Crystal record: Ba4PtP (P2/m)

The starting structure is a calculated one from the Alexandria database (agm005789023).

Method
Structure relaxed by r2SCAN in the program VASP. Also run on that structure: the hybrid HSE06 (VASP). Relaxed separately: PBEsol (VASP) and the machine-learned potential PET-OMat-S.

Computing times, on virtual CPUs of a shared Intel Xeon server
Method | k-points | One run
r2SCAN (VASP) | 5×8×5 | not given
r2SCAN (GPAW) | 5×8×5 | 4.3 min on 8 CPUs
PBEsol (VASP) | 5×8×5 | not given
HSE06 (VASP) | 4×8×4 | not given
PET-OMat-S | n/a | under 1 s on 1 CPU
One run is the wall time to compute the 6-atom cell from scratch, at fixed geometry with those k-points, plus any analysis of its bands, orbitals and charges, which differs between methods. HSE06 (VASP) takes its exact exchange from every second k-point along each axis.

The formation energy's elemental references include orthorhombic P. HSE06 tends to make a metal's bands too wide and its moments too large, so a GGA is often nearer to measurement. The density of states is a broadened average over interpolated bands, and can be 20% or more from the value at the Fermi level itself.

Structure
The crystal is monoclinic (P2/m). Its primitive cell in fractional coordinates:
a, b, c = 7.867, 4.622, 8.021 Å; α, β, γ = 90°, 90.7°, 90°
P 0 0.5 0.5
Ba 0.2133 0 0.6749
Ba 0.7867 0 0.3251
Ba 0.2166 0.5 0.1732
Ba 0.7834 0.5 0.8268
Pt 0 0 0

Properties
Formation energy (eV/atom): r2SCAN gives −0.845, PBEsol gives −0.689, PET-OMat-S gives −0.701
Volume per atom (Å³): r2SCAN gives 48.60, PBEsol gives 45.53, PET-OMat-S gives 49.42
Density of states at E_F (states/eV per atom): r2SCAN gives 0.62, HSE06 gives 0.46, PBEsol gives 0.68

It has no band gap in r2SCAN. It has none in HSE06 either. Local-orbital LDA in the program SIESTA disagrees on the volume per atom, giving 41.88 Å³.

Stability
At 0 K, PET-OMat-S finds almost no stiffness against one strain.